Relaxed structures: Al8AsP3Sb4

Hydrostatic pressure was applied to Al8AsP3Sb4. The atoms and the lattice relaxed at each pressure.

Al8AsP3Sb4 (R3m), at 1.5 GPa, relaxed in PBEsol (VASP):
{"group": "R3m", "cell": {"a": 8.19, "c": 20.181}, "sites": [["Al", "3a", 0, 0, 0.0061], ["Al", "3a", 0, 0, 0.4925], ["Al", "9b", 0.0065, 0.5033, 0.4928], ["Al", "9b", 0.1668, 0.3337, 0.3419], ["As", "3a", 0, 0, 0.1261], ["P", "9b", 0.0002, 0.5001, 0.1258], ["Sb", "3a", 0, 0, 0.6236], ["Sb", "9b", 0.1671, 0.3343, 0.9568]]}

Al8AsP3Sb4 (R3m), at 3 GPa, relaxed in PBEsol (VASP):
{"group": "R3m", "cell": {"a": 8.133, "c": 20.053}, "sites": [["Al", "3a", 0, 0, 0.5076], ["Al", "3a", 0, 0, 0.9938], ["Al", "9b", 0.0003, 0.5002, 0.9913], ["Al", "9b", 0.1699, 0.3399, 0.8407], ["As", "3a", 0, 0, 0.8737], ["P", "9b", 0.1668, 0.3337, 0.2074], ["Sb", "3a", 0, 0, 0.3766], ["Sb", "9b", 0.0011, 0.5005, 0.3768]]}

Al8AsP3Sb4 (R3m), at 4.5 GPa, relaxed in PBEsol (VASP):
{"group": "R3m", "cell": {"a": 8.08, "c": 19.935}, "sites": [["Al", "3a", 0, 0, 0.5077], ["Al", "3a", 0, 0, 0.9938], ["Al", "9b", 0.0004, 0.5002, 0.9911], ["Al", "9b", 0.1699, 0.3399, 0.8408], ["As", "3a", 0, 0, 0.8736], ["P", "9b", 0.1669, 0.3338, 0.2072], ["Sb", "3a", 0, 0, 0.3768], ["Sb", "9b", 0.0013, 0.5006, 0.377]]}
